Orthorhombic YMn6Al6 from first principles

The starting structure is Materials Project mp-1216200.

Method
VASP relaxed the atoms and the lattice in PBE, with PBE PAW potentials (Al, Mn_pv, Y_sv), a 520 eV cutoff, Gaussian smearing of 0.1 eV and 5×3×3 k-points along the computed cell's own vectors. The spins are collinear and spin–orbit coupling is left out, so no moment has an orbital part. An atom's moment is the part within a sphere round it, so the atoms' moments needn't add up to the cell's. In a test, such moments on V to Ni lay typically 0.2 to 0.4 μB from measured ordered moments. In a test, a search of spin orders like the one below ended with antiparallel spins for three in four known antiferromagnets, and with parallel ones for seven in eight ferromagnets.

Computing times, on virtual CPUs of a shared server
Method | k-points | Work | Runs | Total CPU time
PBE (VASP) | 5×3×3 | 1 cell of 26 atoms, relaxed | 11 | 47 h
A total includes any relaxation, mostly from another method's geometry, and further runs for band edges, spin states, other properties or references, whose cells and meshes can differ.

The PBE formation energy is against the pure elements, each relaxed by the same method, and has no fitted corrections. In a test on known compounds, such values lay typically 0.05 eV per atom from measured enthalpies, and over 0.18 in one case of ten. It doesn't show whether the crystal is stable against other compounds.

Structure
The crystal is orthorhombic (Immm). Its 26-atom cell in fractional coordinates:
a, b, c = 5.118, 8.518, 8.686 Å; α, β, γ = 90°, 90°, 90°
Al 0 0.3453 0
Al 0 0.6547 0
Al 0 0 0.6626
Al 0 0 0.3374
Al 0 0.3046 0.5
Al 0.5 0.1954 0
Al 0.5 0.8453 0.5
Al 0.5 0.1547 0.5
Al 0.5 0.5 0.1626
Al 0.5 0.5 0.8374
Al 0.5 0.8046 0
Al 0 0.6954 0.5
Mn 0.25 0.25 0.25
Mn 0.75 0.25 0.25
Mn 0.75 0.75 0.25
Mn 0.75 0.25 0.75
Mn 0.5 0 0.2427
Mn 0 0.5 0.2573
Mn 0.75 0.75 0.75
Mn 0.25 0.75 0.75
Mn 0.25 0.25 0.75
Mn 0.25 0.75 0.25
Mn 0 0.5 0.7427
Mn 0.5 0 0.7573
Y 0 0 0
Y 0.5 0.5 0.5

Spin moments in μB, in the same order of atoms:
PBE: 0.00 0.00 0.03 −0.03 0.00 0.00 0.00 0.00 −0.03 0.03 0.00 0.00 1.89 1.89 1.89 −1.89 −1.65 −1.65 −1.89 −1.89 −1.89 1.89 1.65 1.65 0.00 0.00

Results
Property | Method and value
Net spin moment of the 26-atom cell | PBE gives 0.00 μB
Formation energy | PBE gives −0.252 eV/atom
Volume | PBE gives 14.56 Å³ per atom

In PBE the state given has antiparallel spins that cancel, and no gap or one of under 0.1 eV. Its spins started with sizes of 4 μB on Mn. The cell was doubled to hold this order. The crystal was first relaxed from a start with parallel spins, and two other patterns of signs were then tried at that geometry. The lower lay 2 meV per atom of Mn below the first state, so it was relaxed in its turn and is the one given. The first had antiparallel spins that don't cancel, with a net moment of 8.88 μB for this cell. So small a difference leaves the true order open. The relaxation kept the symmetry of the atoms and their starting spins. Any distortions of under 0.02 Å were then averaged out.